Relaxed structures: Co3Ni5

One point defect at a time was put into Co3Ni5: Co vacancy (site 3 of 3); Ni vacancy (site 2 of 5); Co-on-Ni antisite (site 5 of 5). The perfect cell has 32 atoms. Its lattice was held, and the atoms relaxed.

A neutral Co vacancy (site 3 of 3) in Co3Ni5 (Pmm2), 32-atom cell, spin-polarized, relaxed in r2SCAN:
{"group": "Fmm2", "cell": {"a": 7.99, "b": 9.832, "c": 17.226}, "sites": [["Co", "4a", 0, 0, 0.9991], ["Co", "8c", 0, 0.1228, 0.6241], ["Co", "8c", 0, 0.1255, 0.1244], ["Co", "8c", 0, 0.2448, 0.5017], ["Co", "16e", 0.2498, 0.1228, 0.0436], ["Ni", "4a", 0, 0, 0.2513], ["Ni", "4a", 0, 0, 0.7513], ["Ni", "8b", 0.25, 0.25, 0.1681], ["Ni", "8b", 0.25, 0.25, 0.4182], ["Ni", "8c", 0, 0.1242, 0.3773], ["Ni", "8c", 0, 0.1243, 0.8771], ["Ni", "8c", 0, 0.2496, 0.751], ["Ni", "8d", 0.2457, 0, 0.4191], ["Ni", "8d", 0.249, 0, 0.1689], ["Ni", "16e", 0.2495, 0.125, 0.2937]]}

A neutral Co vacancy (site 3 of 3) in Co3Ni5 (Pmm2), 32-atom cell, spin-polarized, relaxed in PBEsol:
{"group": "Fmm2", "cell": {"a": 7.958, "b": 9.812, "c": 17.046}, "sites": [["Co", "4a", 0, 0, 0.0009], ["Co", "8c", 0, 0.1233, 0.6239], ["Co", "8c", 0, 0.1249, 0.1246], ["Co", "8c", 0, 0.2467, 0.5017], ["Co", "16e", 0.2494, 0.1233, 0.5432], ["Ni", "4a", 0, 0, 0.2507], ["Ni", "4a", 0, 0, 0.7509], ["Ni", "8b", 0.25, 0.25, 0.1674], ["Ni", "8b", 0.25, 0.25, 0.4194], ["Ni", "8c", 0, 0.1241, 0.3778], ["Ni", "8c", 0, 0.1246, 0.8773], ["Ni", "8c", 0, 0.2496, 0.7504], ["Ni", "8d", 0.2462, 0, 0.4197], ["Ni", "8d", 0.2498, 0, 0.6677], ["Ni", "16e", 0.2495, 0.125, 0.2939]]}

A neutral Ni vacancy (site 2 of 5) in Co3Ni5 (Pmm2), 32-atom cell, spin-polarized, relaxed in r2SCAN:
{"group": "Fmm2", "cell": {"a": 7.99, "b": 9.832, "c": 17.226}, "sites": [["Co", "4a", 0, 0, 0.1693], ["Co", "4a", 0, 0, 0.6695], ["Co", "8b", 0.25, 0.25, 0.2511], ["Co", "8c", 0, 0.25, 0.6695], ["Co", "8d", 0.2487, 0, 0.7519], ["Co", "16e", 0.2489, 0.1245, 0.1246], ["Ni", "4a", 0, 0, 0.4184], ["Ni", "8b", 0.25, 0.25, 0.001], ["Ni", "8c", 0, 0.1242, 0.7949], ["Ni", "8c", 0, 0.1245, 0.0407], ["Ni", "8c", 0, 0.125, 0.2945], ["Ni", "8c", 0, 0.1259, 0.5425], ["Ni", "8c", 0, 0.2486, 0.9184], ["Ni", "8d", 0.2489, 0, 0.0006], ["Ni", "16e", 0.2473, 0.1241, 0.8769]]}

A neutral Ni vacancy (site 2 of 5) in Co3Ni5 (Pmm2), 32-atom cell, spin-polarized, relaxed in PBEsol:
{"group": "Fmm2", "cell": {"a": 7.958, "b": 9.812, "c": 17.046}, "sites": [["Co", "4a", 0, 0, 0.1685], ["Co", "4a", 0, 0, 0.6689], ["Co", "8b", 0.25, 0.25, 0.251], ["Co", "8c", 0, 0.2499, 0.1689], ["Co", "8d", 0.2491, 0, 0.7512], ["Co", "16e", 0.2493, 0.1248, 0.126], ["Ni", "4a", 0, 0, 0.4182], ["Ni", "8b", 0.25, 0.25, 0.0014], ["Ni", "8c", 0, 0.1241, 0.7936], ["Ni", "8c", 0, 0.1246, 0.0419], ["Ni", "8c", 0, 0.1251, 0.5433], ["Ni", "8c", 0, 0.1252, 0.2934], ["Ni", "8c", 0, 0.2485, 0.9184], ["Ni", "8d", 0.2479, 0, 0.0009], ["Ni", "16e", 0.2469, 0.1238, 0.8766]]}

A neutral Co-on-Ni antisite (site 5 of 5) in Co3Ni5 (Pmm2), 32-atom cell, spin-polarized, relaxed in r2SCAN:
{"group": "Fmm2", "cell": {"a": 7.99, "b": 9.832, "c": 17.226}, "sites": [["Co", "4a", 0, 0, 0.9174], ["Co", "8b", 0.25, 0.25, 0.25], ["Co", "8c", 0, 0.1246, 0.7942], ["Co", "8c", 0, 0.1249, 0.2946], ["Co", "8d", 0.2498, 0, 0.7502], ["Co", "16e", 0.2492, 0.1244, 0.8762], ["Ni", "4a", 0, 0, 0.1678], ["Ni", "4a", 0, 0, 0.419], ["Ni", "4a", 0, 0, 0.6676], ["Ni", "8b", 0.25, 0.25, 0.0012], ["Ni", "8c", 0, 0.1246, 0.0427], ["Ni", "8c", 0, 0.1253, 0.5436], ["Ni", "8c", 0, 0.2487, 0.4189], ["Ni", "8c", 0, 0.25, 0.1678], ["Ni", "8d", 0.2499, 0, 0.5018], ["Ni", "16e", 0.2499, 0.1251, 0.1264]]}

A neutral Co-on-Ni antisite (site 5 of 5) in Co3Ni5 (Pmm2), 32-atom cell, spin-polarized, relaxed in PBEsol:
{"group": "Fmm2", "cell": {"a": 7.958, "b": 9.812, "c": 17.046}, "sites": [["Co", "4a", 0, 0, 0.9171], ["Co", "8b", 0.25, 0.25, 0.2514], ["Co", "8c", 0, 0.1245, 0.7937], ["Co", "8c", 0, 0.1249, 0.2939], ["Co", "8d", 0.2499, 0, 0.2515], ["Co", "16e", 0.2492, 0.1246, 0.8757], ["Ni", "4a", 0, 0, 0.1684], ["Ni", "4a", 0, 0, 0.4179], ["Ni", "4a", 0, 0, 0.6684], ["Ni", "8b", 0.25, 0.25, 0.001], ["Ni", "8c", 0, 0.1248, 0.043], ["Ni", "8c", 0, 0.1251, 0.5433], ["Ni", "8c", 0, 0.2499, 0.4177], ["Ni", "8c", 0, 0.25, 0.1684], ["Ni", "8d", 0.2495, 0, 0.0011], ["Ni", "16e", 0.25, 0.1251, 0.1268]]}
